Relaxed structures: Pt2In3

Films of Pt2In3 with (10-10) faces were cut to different thicknesses. Each has the bulk's composition, and bare surfaces. The in-plane lattice was held at the bulk's, and all atoms relaxed.

The (10-10) surface of Pt2In3 (P-3m1), 3.9 Å film, relaxed in r2SCAN (VASP):
5
Lattice="4.5667 0 0 0 5.587 0 0 0 15.6225" pbc="T T F"
In 0 3.543 6.287
Pt 0 0.952 6.821
In 2.283 0 7.811
Pt 0 4.635 8.801
In 0 2.044 9.335

The (10-10) surface of Pt2In3 (P-3m1), 3.9 Å film, relaxed in PBEsol (VASP):
5
Lattice="4.5426 0 0 0 5.5482 0 0 0 15.6225" pbc="T T F"
In 0 3.524 6.313
Pt 0 0.931 6.803
In 2.271 0 7.811
Pt 0 4.618 8.819
In 0 2.024 9.31

The (10-10) surface of Pt2In3 (P-3m1), 7.9 Å film, relaxed in r2SCAN (VASP):
10
Lattice="4.5667 0 0 0 5.587 0 0 0 19.5562" pbc="T T F"
In 0 3.605 6.512
Pt 0 0.941 6.707
In 2.283 0.112 7.666
In 0 1.944 9.246
Pt 0 4.692 9.165
In 2.283 3.643 10.31
Pt 2.283 0.895 10.391
In 0 5.475 11.89
Pt 2.283 4.646 12.849
In 2.283 1.982 13.045

The (10-10) surface of Pt2In3 (P-3m1), 7.9 Å film, relaxed in PBEsol (VASP):
10
Lattice="4.5426 0 0 0 5.5482 0 0 0 19.5562" pbc="T T F"
In 0 3.579 6.526
Pt 0 0.925 6.721
In 2.271 0.098 7.678
In 0 1.943 9.243
Pt 0 4.68 9.173
In 2.271 3.605 10.313
Pt 2.271 0.868 10.383
In 0 5.45 11.878
Pt 2.271 4.623 12.835
In 2.271 1.969 13.03

The (10-10) surface of Pt2In3 (P-3m1), 11.8 Å film, relaxed in r2SCAN (VASP):
15
Lattice="4.5667 0 0 0 5.587 0 0 0 23.4899" pbc="T T F"
In 0 3.574 6.415
Pt 0 0.893 6.681
In 2.283 0.087 7.691
Pt 0 4.667 9.111
In 0 1.963 9.185
Pt 2.283 0.923 10.436
In 2.283 3.66 10.396
In 0 0 11.745
In 2.283 1.927 13.094
Pt 2.283 4.664 13.053
In 0 3.624 14.305
Pt 0 0.92 14.379
In 2.283 5.5 15.798
Pt 0 4.694 16.809
In 0 2.014 17.075

The (10-10) surface of Pt2In3 (P-3m1), 11.8 Å film, relaxed in PBEsol (VASP):
15
Lattice="4.5426 0 0 0 5.5482 0 0 0 23.4899" pbc="T T F"
In 0 3.547 6.43
Pt 0 0.876 6.7
In 2.271 0.071 7.707
Pt 0 4.657 9.129
In 0 1.96 9.189
Pt 2.271 0.898 10.433
In 2.271 3.625 10.41
In 0 0 11.745
In 2.271 1.923 13.08
Pt 2.271 4.65 13.056
In 0 3.589 14.301
Pt 0 0.892 14.361
In 2.271 5.477 15.783
Pt 0 4.672 16.79
In 0 2.001 17.06
